Relaxed structures: PdAg3

Films of PdAg3 with (11-20) faces were cut to different thicknesses. Each has the bulk's composition, and bare surfaces. The in-plane lattice was held at the bulk's, and all atoms relaxed.

The (11-20) surface of PdAg3 (P-6m2), 4.2 Å film, relaxed in PBEsol (GPAW):
12
Lattice="9.3589 0 0 0 4.876 0 0 0 15.8218" pbc="T T F"
Ag 2.374 0.85 6.539
Ag 6.985 0.85 6.539
Ag 0 2.42 6.529
Pd 4.679 2.37 6.634
Ag 2.35 3.295 7.911
Ag 7.009 3.295 7.911
Pd 4.679 4.815 7.911
Ag 0 4.87 7.911
Pd 4.679 2.37 9.188
Ag 2.374 0.85 9.283
Ag 6.985 0.85 9.283
Ag 0 2.42 9.293

The (11-20) surface of PdAg3 (P-6m2), 5.6 Å film, relaxed in PBEsol (GPAW):
16
Lattice="9.3589 0 0 0 4.876 0 0 0 17.2327" pbc="T T F"
Ag 2.408 0.845 6.566
Ag 6.951 0.845 6.566
Ag 0 2.409 6.58
Pd 4.679 2.385 6.654
Ag 2.366 3.277 7.844
Ag 6.993 3.277 7.844
Ag 0 4.872 7.833
Pd 4.679 4.846 7.909
Pd 4.679 2.408 9.324
Ag 2.366 0.839 9.388
Ag 6.993 0.839 9.388
Ag 0 2.434 9.4
Pd 4.679 4.823 10.579
Ag 2.408 3.283 10.667
Ag 6.951 3.283 10.667
Ag 0 4.847 10.653

The (11-20) surface of PdAg3 (P-6m2), 7.1 Å film, relaxed in PBEsol (GPAW):
20
Lattice="9.3589 0 0 0 4.876 0 0 0 18.6436" pbc="T T F"
Ag 2.4 0.843 6.539
Ag 6.959 0.843 6.539
Ag 0 2.412 6.523
Pd 4.679 2.38 6.715
Ag 0 0.009 7.84
Ag 2.353 3.275 7.855
Ag 7.006 3.275 7.855
Pd 4.679 4.832 7.918
Ag 2.376 0.811 9.322
Ag 6.983 0.811 9.322
Pd 4.679 2.427 9.322
Ag 0 2.47 9.322
Pd 4.679 4.832 10.726
Ag 0 0.009 10.803
Ag 2.353 3.275 10.789
Ag 7.006 3.275 10.789
Pd 4.679 2.38 11.929
Ag 2.4 0.843 12.104
Ag 6.959 0.843 12.104
Ag 0 2.412 12.121

The (11-20) surface of PdAg3 (P-6m2), 8.5 Å film, relaxed in PBEsol (GPAW):
24
Lattice="9.3589 0 0 0 4.876 0 0 0 20.0545" pbc="T T F"
Ag 2.414 0.842 6.546
Ag 6.945 0.842 6.546
Ag 0 2.401 6.544
Pd 4.679 2.367 6.714
Ag 0 4.872 7.839
Ag 2.356 3.279 7.85
Ag 7.002 3.279 7.85
Pd 4.679 4.825 7.959
Ag 2.374 0.821 9.329
Ag 6.985 0.821 9.329
Ag 0 2.473 9.331
Pd 4.679 2.435 9.354
Ag 0 0.035 10.724
Ag 2.374 3.259 10.725
Ag 6.985 3.259 10.725
Pd 4.679 4.873 10.7
Pd 4.679 2.387 12.096
Ag 2.356 0.841 12.204
Ag 7.002 0.841 12.204
Ag 0 2.434 12.215
Pd 4.679 4.805 13.341
Ag 2.414 3.28 13.508
Ag 6.945 3.28 13.508
Ag 0 4.839 13.51
